Computed properties of Ir2ZnGe (Fm-3m)

This crystal was built from Ni2ZnGe (Fm-3m) by replacing Ni by Ir.

How was it computed?
We optimised the atoms and lattice with plane-wave r2SCAN in our DFT code, keeping the symmetry. For comparison we relaxed it with PBEsol (our DFT code).

Computing times, on virtual CPUs of a shared AMD EPYC server
Method | k-points | One run
r2SCAN (our DFT code) | 11×11×11 | 21 s on 1 CPU
PBEsol (our DFT code) | 11×11×11 | 16 s on 1 CPU
rSCAN (VASP) | 11×11×11 | not given
HSE06 (our DFT code) | 9×9×9 | 25 s on 4 CPUs
HSEsol (our DFT code) | 9×9×9 | 19 s on 4 CPUs
One run is the wall time to compute the 4-atom cell from scratch, at fixed geometry with those k-points, plus any analysis of its bands, orbitals and charges, which differs between methods.

The plasma energy is the unscreened one, from the bands' slopes on the Fermi surface, which was sampled on a fine grid of its own, and not on the k-mesh. It is not the plasmon's energy, which is shifted by transitions between bands. Among metals that have been measured, Drude fits to optical data mostly come within 10% of such values for simple and noble metals. They are up to about 40% lower for transition metals and their compounds, and lower still for strongly correlated ones. Spin-orbit coupling can matter with Ir: in tests on metals with 5d elements, it lowered the plasma energy by 5% typically and 17% at most. The resistivity is only the part that phonons cause in a perfect, ordered crystal, by the Boltzmann equation with harmonic phonons and no thermal expansion. In tests, half of 74 compounds measured 1.1 to 2 times r2SCAN's value, or 1.2 to 2.1 times PBEsol's, in part from their defects. A quarter measured more, carbides often several times as much, and a few about a third less than was computed. Spin-orbit coupling is left out, and can matter with Ir: in tests with Ta, W, Re, Ir and Pt, leaving it out put the resistivity 4 to 36% low.

What does the calculation predict?
Property | r2SCAN | PBEsol
Formation energy (eV/atom) | −0.192 | −0.197
Volume per atom (Å³) | 13.78 | 13.67
Resistivity from phonons at 300 K (mean over directions), in μΩ cm | 16.6 | 14.5
Drude plasma energy (mean over directions), in eV | 4.46 | 4.74

It has no band gap in r2SCAN, and the states at the Fermi level are mainly Ir d. It has none in HSE06 or HSEsol either.

What is known of its stability?
At 0 K, r2SCAN finds no imaginary vibration in a supercell of 256 atoms.

Where are the atoms?
data_Ir2ZnGe
_symmetry_space_group_name_H-M 'Fm-3m'
_symmetry_Int_Tables_number 225
_cell_length_a 6.042
_cell_length_b 6.042
_cell_length_c 6.042
_cell_angle_alpha 90
_cell_angle_beta 90
_cell_angle_gamma 90
loop_
_atom_site_label
_atom_site_fract_x
_atom_site_fract_y
_atom_site_fract_z
Ir1 0.25 0.25 0.25
Zn1 0 0 0
Ge1 0 0 0.5